Relaxed structures: Ge5S2Se3

Hydrostatic pressure was applied to Ge5S2Se3. The atoms and the lattice relaxed at each pressure.

Ge5S2Se3 (C2/m), unstable to distortion according to a learned potential, relaxed in r2SCAN (VASP):
{"group": "C2/m", "cell": {"a": 12.969, "b": 3.912, "c": 9.56, "beta": 119.49}, "sites": [["Ge", "2b", 0, 0.5, 0], ["Ge", "4i", 0.0957, 0, 0.3926], ["Ge", "4i", 0.2012, 0.5, 0.8099], ["S", "4i", 0.0982, 0, 0.9027], ["Se", "2d", 0, 0.5, 0.5], ["Se", "4i", 0.2037, 0.5, 0.2989]]}

Ge5S2Se3 (C2/m), unstable to distortion according to a learned potential, relaxed in PBE (GPAW):
{"group": "C2/m", "cell": {"a": 13.049, "b": 3.936, "c": 9.629, "beta": 119.5}, "sites": [["Ge", "2b", 0, 0.5, 0], ["Ge", "4i", 0.0958, 0, 0.3924], ["Ge", "4i", 0.2008, 0.5, 0.8103], ["S", "4i", 0.0982, 0, 0.9028], ["Se", "2d", 0, 0.5, 0.5], ["Se", "4i", 0.2039, 0.5, 0.2991]]}

Ge5S2Se3 (C2/m), unstable to distortion according to a learned potential, relaxed in r2SCAN+rVV10 (VASP):
{"group": "C2/m", "cell": {"a": 12.927, "b": 3.9, "c": 9.532, "beta": 119.49}, "sites": [["Ge", "2b", 0, 0.5, 0], ["Ge", "4i", 0.0959, 0, 0.3927], ["Ge", "4i", 0.2008, 0.5, 0.81], ["S", "4i", 0.0981, 0, 0.9027], ["Se", "2d", 0, 0.5, 0.5], ["Se", "4i", 0.2038, 0.5, 0.2988]]}

Ge5S2Se3 (C2/m), at 0.5 GPa, relaxed in r2SCAN (VASP):
{"group": "C2/m", "cell": {"a": 12.932, "b": 3.902, "c": 9.54, "beta": 119.51}, "sites": [["Ge", "2b", 0, 0.5, 0], ["Ge", "4i", 0.0958, 0, 0.3928], ["Ge", "4i", 0.2011, 0.5, 0.81], ["S", "4i", 0.0982, 0, 0.9028], ["Se", "2d", 0, 0.5, 0.5], ["Se", "4i", 0.2038, 0.5, 0.2988]]}

Ge5S2Se3 (C2/m), at 0.5 GPa, relaxed in PBEsol (VASP):
{"group": "C2/m", "cell": {"a": 12.81, "b": 3.864, "c": 9.444, "beta": 119.46}, "sites": [["Ge", "2b", 0, 0.5, 0], ["Ge", "4i", 0.0963, 0, 0.3923], ["Ge", "4i", 0.1996, 0.5, 0.8102], ["S", "4i", 0.0978, 0, 0.9026], ["Se", "2d", 0, 0.5, 0.5], ["Se", "4i", 0.2044, 0.5, 0.2991]]}

Ge5S2Se3 (C2/m), at 0.5 GPa, relaxed in PBE (CP2K):
{"group": "C2/m", "cell": {"a": 13.065, "b": 3.942, "c": 9.641, "beta": 119.49}, "sites": [["Ge", "2b", 0, 0.5, 0], ["Ge", "4i", 0.0963, 0, 0.3929], ["Ge", "4i", 0.2003, 0.5, 0.8097], ["S", "4i", 0.0982, 0, 0.9026], ["Se", "2d", 0, 0.5, 0.5], ["Se", "4i", 0.2037, 0.5, 0.2988]]}

Ge5S2Se3 (C2/m), at 1 GPa, relaxed in r2SCAN (VASP):
{"group": "C2/m", "cell": {"a": 12.899, "b": 3.892, "c": 9.515, "beta": 119.5}, "sites": [["Ge", "2b", 0, 0.5, 0], ["Ge", "4i", 0.0958, 0, 0.3925], ["Ge", "4i", 0.2008, 0.5, 0.8098], ["S", "4i", 0.098, 0, 0.9027], ["Se", "2d", 0, 0.5, 0.5], ["Se", "4i", 0.2038, 0.5, 0.2988]]}

Ge5S2Se3 (C2/m), at 1 GPa, relaxed in PBEsol (VASP):
{"group": "C2/m", "cell": {"a": 12.783, "b": 3.855, "c": 9.422, "beta": 119.46}, "sites": [["Ge", "2b", 0, 0.5, 0], ["Ge", "4i", 0.0964, 0, 0.3922], ["Ge", "4i", 0.1995, 0.5, 0.8103], ["S", "4i", 0.0977, 0, 0.9027], ["Se", "2d", 0, 0.5, 0.5], ["Se", "4i", 0.2045, 0.5, 0.2991]]}

Ge5S2Se3 (C2/m), at 1 GPa, relaxed in PBE (CP2K):
{"group": "C2/m", "cell": {"a": 13.029, "b": 3.932, "c": 9.614, "beta": 119.48}, "sites": [["Ge", "2b", 0, 0.5, 0], ["Ge", "4i", 0.0963, 0, 0.3928], ["Ge", "4i", 0.2001, 0.5, 0.8097], ["S", "4i", 0.0981, 0, 0.9025], ["Se", "2d", 0, 0.5, 0.5], ["Se", "4i", 0.2038, 0.5, 0.2988]]}

Ge5S2Se3 (C2/m), at 1.5 GPa, relaxed in r2SCAN (VASP):
{"group": "C2/m", "cell": {"a": 12.87, "b": 3.882, "c": 9.491, "beta": 119.49}, "sites": [["Ge", "2b", 0, 0.5, 0], ["Ge", "4i", 0.0961, 0, 0.3928], ["Ge", "4i", 0.2005, 0.5, 0.8098], ["S", "4i", 0.098, 0, 0.9027], ["Se", "2d", 0, 0.5, 0.5], ["Se", "4i", 0.2039, 0.5, 0.2988]]}

Ge5S2Se3 (C2/m), at 1.5 GPa, relaxed in PBEsol (VASP):
{"group": "C2/m", "cell": {"a": 12.754, "b": 3.847, "c": 9.402, "beta": 119.47}, "sites": [["Ge", "2b", 0, 0.5, 0], ["Ge", "4i", 0.0964, 0, 0.392], ["Ge", "4i", 0.1993, 0.5, 0.8102], ["S", "4i", 0.0976, 0, 0.9026], ["Se", "2d", 0, 0.5, 0.5], ["Se", "4i", 0.2046, 0.5, 0.2991]]}

Ge5S2Se3 (C2/m), at 1.5 GPa, relaxed in PBE (GPAW):
{"group": "C2/m", "cell": {"a": 12.946, "b": 3.906, "c": 9.552, "beta": 119.49}, "sites": [["Ge", "2b", 0, 0.5, 0], ["Ge", "4i", 0.0961, 0, 0.3925], ["Ge", "4i", 0.2001, 0.5, 0.8102], ["S", "4i", 0.098, 0, 0.9027], ["Se", "2d", 0, 0.5, 0.5], ["Se", "4i", 0.2042, 0.5, 0.2991]]}

Ge5S2Se3 (C2/m), at 1.5 GPa, relaxed in r2SCAN+rVV10 (VASP):
{"group": "C2/m", "cell": {"a": 12.835, "b": 3.873, "c": 9.466, "beta": 119.48}, "sites": [["Ge", "2b", 0, 0.5, 0], ["Ge", "4i", 0.0963, 0, 0.3928], ["Ge", "4i", 0.2002, 0.5, 0.8099], ["S", "4i", 0.098, 0, 0.9027], ["Se", "2d", 0, 0.5, 0.5], ["Se", "4i", 0.204, 0.5, 0.2989]]}
